Relaxed structures: InGaAs2

Biaxial strain was applied to InGaAs2 in the (0001) plane. Positive strain is tensile. Indices refer to the conventional cell of the ordered crystal (R-3m). The atoms and the rest of the lattice relaxed, so that the only stress is the imposed one.

InGaAs2 (R-3m), -1.6% biaxial strain in the (0001) plane, relaxed in PBE (VASP):
{"group": "R-3m", "cell": {"a": 3.882, "c": 19.711}, "sites": [["As", "6c", 0, 0, 0.2421], ["Ga", "3b", 0, 0, 0.5], ["In", "3a", 0, 0, 0]]}

InGaAs2 (R-3m), -0.8% biaxial strain in the (0001) plane, relaxed in PBE (VASP):
{"group": "R-3m", "cell": {"a": 3.913, "c": 19.503}, "sites": [["As", "6c", 0, 0, 0.2423], ["Ga", "3b", 0, 0, 0.5], ["In", "3a", 0, 0, 0]]}

InGaAs2 (R-3m), +0.8% biaxial strain in the (0001) plane, relaxed in PBE (VASP):
{"group": "R-3m", "cell": {"a": 3.976, "c": 19.081}, "sites": [["As", "6c", 0, 0, 0.2424], ["Ga", "3b", 0, 0, 0.5], ["In", "3a", 0, 0, 0]]}

InGaAs2 (R-3m), +1.6% biaxial strain in the (0001) plane, relaxed in PBE (VASP):
{"group": "R-3m", "cell": {"a": 4.008, "c": 18.913}, "sites": [["As", "6c", 0, 0, 0.2425], ["Ga", "3b", 0, 0, 0.5], ["In", "3a", 0, 0, 0]]}

InGaAs2 (R-3m), +1.6% biaxial strain in the (0001) plane, other dimensions held, relaxed in PBE (VASP):
{"group": "R-3m", "cell": {"a": 4.008, "c": 19.287}, "sites": [["As", "6c", 0, 0, 0.2424], ["Ga", "3b", 0, 0, 0.5], ["In", "3a", 0, 0, 0]]}
